Crystal record: La2PAs (Imma)

This crystal was built from La2PAs (R-3m) by rearranging the P and As atoms into a pattern of space group Imma.

PBEsol: plane-wave DFT (VASP), gave the structure
PET-OMat-S: machine-learned potential, relaxed for itself

Computing times, on virtual CPUs of a shared Intel Xeon server
Method | k-points | One run
PBEsol (VASP) | 5×5×5 | 4.5 min on 16 CPUs
PET-OMat-S | n/a | under 1 s on 1 CPU
One run is the wall time to compute the 16-atom cell from scratch, at fixed geometry with those k-points, plus any analysis of its bands, orbitals and charges, which differs between methods.

The formation energy's elemental references include orthorhombic P.

The crystal is orthorhombic (Imma). Its primitive cell in extended XYZ format, in Å:
16
Lattice="4.2746 7.4013 0.0003 -4.2724 7.4013 -0.0009 -0.0011 4.9339 6.9792" pbc="T T T"
P -2.137 6.168 3.489
P -0.001 2.467 3.49
P 0.001 9.868 3.489
P 0 0 0
As 2.137 6.168 3.49
As -2.136 3.701 0
As 2.137 3.701 0
As 0.001 7.401 0
La 0.018 14.812 5.206
La 2.154 11.111 5.207
La -2.153 11.092 5.22
La -0.017 7.391 5.221
La 0.018 12.345 1.758
La 2.154 8.644 1.758
La -2.153 8.625 1.771
La -0.017 4.924 1.772

Formation energy (eV/atom): PBEsol gives −1.546, PET-OMat-S gives −1.571
Volume per atom (Å³): PBEsol gives 27.59, PET-OMat-S gives 28.70
Bulk modulus (GPa): PET-OMat-S gives 68

It has no band gap in PBEsol.

At 0 K, PET-OMat-S finds no imaginary vibration at the zone centre. In PBEsol another ordering, of space group R-3m, lies 3 meV/atom lower.